Relaxed structures: Ti2GaC

In Ti2GaC, every C atom was replaced by B or Si. Each began in the structure of Ti2GaC, and the atoms and the lattice relaxed within its symmetry.

Ti2GaB (P63/mmc), relaxed in PBEsol (Quantum ESPRESSO):
{"group": "P6_3/mmc", "cell": {"a": 3.128, "c": 13.589}, "sites": [["B", "2a", 0, 0, 0], ["Ga", "2d", "1/3", "2/3", 0.75], ["Ti", "4f", "1/3", "2/3", 0.0892]]}

Ti2GaB (P63/mmc), held on the lattice of Ti2GaC, relaxed in PBEsol (Quantum ESPRESSO):
{"group": "P6_3/mmc", "cell": {"a": 3.045, "c": 13.291}, "sites": [["B", "2a", 0, 0, 0], ["Ga", "2d", "1/3", "2/3", 0.75], ["Ti", "4f", "1/3", "2/3", 0.0916]]}
